Computed properties of Y2Zn2Cd (P4/mbm)

This crystal was derived from Y2Zn2In (P4/mbm) by replacing In by Cd.

Structure relaxed by r2SCAN in a DFT program. Relaxed separately: the hybrid HSE06, PBEsol and the machine-learned potential PET-OMAD-S.

Computing times, on virtual CPUs of a shared Intel Xeon server
Method | k-points | One run
r2SCAN | 5×5×7 | 2.2 min on 1 CPU
PBEsol | 5×5×7 | 54 s on 1 CPU
r2SCAN+rVV10 | 5×5×7 | 75 s on 1 CPU
HSE06 | 5×5×7 | 85 s on 8 CPUs
HSEsol | 5×5×7 | 85 s on 8 CPUs
PET-OMAD-S | n/a | under 1 s on 1 CPU
One run is the wall time to compute the 10-atom cell from scratch, at fixed geometry with those k-points, plus any analysis of its bands, orbitals and charges, which differs between methods.

r2SCAN: This metal's shear constants change too much with the k-mesh or smearing to give. HSE06 tends to make a metal's bands too wide and its moments too large, so a GGA is often nearer to measurement. The density of states is a broadened average over interpolated bands, and can be 20% or more from the value at the Fermi level itself.

The crystal is tetragonal, P4/mbm (No. 127), with a = 7.386 Å, c = 4.147 Å. Its sites are Zn 4h (0.123, 0.377, 1/2); Y 4g (0.328, 0.172, 0); Cd 2b (0, 0, 1/2).

At 0 K, PBEsol finds no imaginary vibration at the zone centre, though PET-OMAD-S finds a vibration that is very soft or unstable.

Property | r2SCAN | HSE06 | PBEsol | PET-OMAD-S
Formation energy (eV/atom) | −0.414 | −0.399 | −0.374 | −0.384
Volume per atom (Å³) | 22.62 | 23.15 | 21.82 | 21.81
Bulk modulus (GPa) | 66 | n/a | 69 | 65
Density of states at E_F (states/eV per atom) | 0.73 | 0.57 | 0.90 | n/a
Highest phonon at Γ (cm⁻¹) | n/a | n/a | 209 | 205

It has no band gap in r2SCAN. It has none in HSE06 or HSEsol either. With 6×6×10 k-points in place of 5×5×7, r2SCAN gives a density of states at E_F of 0.82 states/eV per atom.